Orthorhombic SrAg2GaSn from first principles

The starting structure is a calculated one from the Alexandria database (agm005003821).

How was it computed?
We optimised the atoms and lattice with plane-wave r2SCAN, keeping the symmetry. For comparison we relaxed it with PBEsol.

Computing times, on virtual CPUs of a shared AMD EPYC server
Method | k-points | One run
r2SCAN | 8×8×8 | 1.9 min on 1 CPU
PBEsol | 8×8×8 | 59 s on 1 CPU
r2SCAN+D3(BJ) | 8×8×8 | 87 s on 1 CPU
HSE06 | 7×7×7 | 1.9 min on 6 CPUs
One run is the wall time to compute the 5-atom cell from scratch, at fixed geometry with those k-points, plus any analysis of its bands, orbitals and charges, which differs between methods.

The plasma energy is the unscreened one, from the bands' slopes on the Fermi surface, which was sampled on a fine grid of its own, and not on the k-mesh. It is not the plasmon's energy, which is shifted by transitions between bands. Among metals that have been measured, Drude fits to optical data mostly come within 10% of such values for simple and noble metals. They are up to about 40% lower for transition metals and their compounds, and lower still for strongly correlated ones. The mean over directions is a root mean square. The resistivity is only the part that phonons cause in a perfect, ordered crystal, by the Boltzmann equation with harmonic phonons and no thermal expansion. In tests, half of 74 compounds measured 1.1 to 2 times r2SCAN's value, or 1.2 to 2.1 times PBEsol's, in part from their defects. A quarter measured more, carbides often several times as much, and a few about a third less than was computed. The mean over directions is the inverse of the mean conductivity, and is near a polycrystal's value.

Where are the atoms?
{"space_group": "Imm2 (No. 44)", "abc_angstrom": [4.411, 4.587, 11.624], "angles": [90, 90, 90], "sites": [["Ga", "2a", 0, 0, 0.3896], ["Sr", "2a", 0, 0, 0.9994], ["Ag", "2a", 0, 0, 0.6096], ["Ag", "2b", 0, 0.5, 0.2688], ["Sn", "2b", 0.5, 0, 0.2478]]}

What does the calculation predict?
Formation energy (eV/atom): r2SCAN gives −0.353, PBEsol gives −0.360
Volume per atom (Å³): r2SCAN gives 23.52, PBEsol gives 22.72
Resistivity from phonons at 300 K (mean over directions), in μΩ cm: r2SCAN gives 37.3, PBEsol gives 27.0
Drude plasma energy (mean over directions), in eV: r2SCAN gives 4.70, PBEsol gives 4.92

It has no band gap in r2SCAN. It has none in HSE06 either.

What is known of its stability?
At 0 K, r2SCAN finds no imaginary vibration in a supercell of 135 atoms.